Relaxed structures: BaPtSi

In BaPtSi, every Si atom was replaced by Ge or As. Each began in the structure of BaPtSi, and the atoms and the lattice relaxed within its symmetry.

BaPtAs (P213), relaxed in PBE (GPAW):
{"group": "P2_13", "cell": {"a": 6.823}, "sites": [["As", "4a", 0.0782, 0.9218, 0.4218], ["Ba", "4a", 0.1399, 0.3601, 0.6399], ["Pt", "4a", 0.1544, 0.1544, 0.1544]]}

BaPtGe (P213), held on the lattice of BaPtSi, relaxed in PBE (GPAW):
{"group": "P2_13", "cell": {"a": 6.722}, "sites": [["Ba", "4a", 0.1159, 0.3841, 0.6159], ["Ge", "4a", 0.0896, 0.9104, 0.4104], ["Pt", "4a", 0.162, 0.162, 0.162]]}
